Relaxed structures: BAlSbAs

One point defect at a time was put into BAlSbAs: Al vacancy (site 3 of 4); As-on-Sb antisite (next to 2 Al and 2 B). The perfect cell has 48 atoms. Its lattice was held, and the atoms relaxed.

A neutral Al vacancy (site 3 of 4) in BAlSbAs (P1), 48-atom cell, relaxed in PBEsol:
47
Lattice="-6.3537 -6.6658 -0.0756 6.3807 -6.6931 0.0735 -6.2343 0.0158 11.4849" pbc="T T T"
B 0.078 -4.582 0.023
As -2.007 -4.477 -0.013
As 0.926 -6.551 0.139
B 3.122 -6.54 0.068
As 4.041 -4.654 0.087
Sb 0.62 -10.068 1.907
Al -6.266 -7.655 1.878
B 0.082 -7.586 1.929
Sb 3.874 -7.602 1.92
Al -3.114 -3.47 1.899
Sb -2.277 -7.672 2.006
Sb 0.715 -3.551 1.986
Al -2.989 -10.218 2.107
As 0.644 -6.534 3.727
As -2.283 -4.719 3.847
B -0.182 -4.606 3.843
B -3.235 -6.615 3.853
As -5.43 -6.523 3.929
B -6.31 -4.554 3.853
Al 3.052 -6.262 3.979
As -1.974 -10.909 4.253
Sb -2.624 -8.121 5.491
Sb -5.475 -9.984 5.628
B -6.233 -7.599 5.695
Al -0.009 -7.705 5.803
Sb -8.563 -7.612 5.752
Sb -5.552 -3.512 5.794
Al -2.925 -3.461 5.805
As -5.605 -6.512 7.436
As -2.229 -11.282 7.477
B -9.514 -6.479 7.539
B -6.112 -11.224 7.626
Al -3.171 -6.626 7.561
B -6.516 -4.625 7.597
As -1.839 -4.598 7.623
As 1.021 -6.544 7.802
Sb -8.718 -7.678 9.302
Al -2.989 -3.548 9.502
Sb -5.638 -3.382 9.494
Sb -5.521 -10.217 9.614
Al -2.873 -10.181 9.56
Al -6.13 -7.656 9.551
B 0.189 -7.583 9.606
Sb -2.167 -7.649 9.746
As -11.956 -6.514 11.243
Al -9.534 -6.478 11.41
B -6.43 -11.284 11.465

A neutral As-on-Sb antisite (next to 2 Al and 2 B) in BAlSbAs (P1), 48-atom cell, relaxed in PBEsol:
48
Lattice="-6.3537 -6.6658 -0.0756 6.3807 -6.6931 0.0735 -6.2343 0.0158 11.4849" pbc="T T T"
Al -3.306 -6.496 -0.034
As 4.034 -4.668 0.047
B 0.105 -4.593 0.027
As 0.938 -6.567 0.145
B 3.13 -6.564 0.091
Al -3.095 -3.532 1.821
Sb 0.648 -10.08 1.875
Al -6.27 -7.666 1.864
Sb 3.874 -7.722 1.875
B 0.112 -7.593 1.929
Al -2.998 -10.14 1.97
Sb 0.718 -3.551 1.987
Sb -2.259 -7.623 2.057
As 0.722 -6.538 3.703
As -1.94 -11.22 3.828
B -6.231 -4.563 3.81
As -2.293 -4.623 3.842
B -0.169 -4.625 3.833
As -5.432 -6.541 3.921
B -3.223 -6.521 3.87
Al 3.158 -6.579 4.038
Sb -2.458 -7.688 5.63
Al -3.06 -10.184 5.666
Sb -5.702 -10.057 5.654
B -6.361 -7.566 5.711
Al 0.125 -7.677 5.789
As -8.572 -7.601 5.843
Sb -5.578 -3.517 5.758
Al -2.923 -3.3 5.8
B -9.454 -6.584 7.527
As -5.682 -6.521 7.465
As -2.227 -11.349 7.635
B -6.497 -4.588 7.593
As -1.902 -4.485 7.626
Al -3.26 -6.453 7.69
B 0.195 -4.601 7.72
As 1.046 -6.577 7.814
Sb -8.761 -7.698 9.36
Al -3.003 -3.535 9.524
Sb -5.64 -3.387 9.507
Sb -5.546 -10.221 9.604
Al -2.905 -10.148 9.633
Al -6.177 -7.667 9.582
B 0.198 -7.598 9.607
Sb -2.173 -7.624 9.738
As -11.962 -6.514 11.239
As -8.218 -4.496 11.433
B -6.439 -11.286 11.451
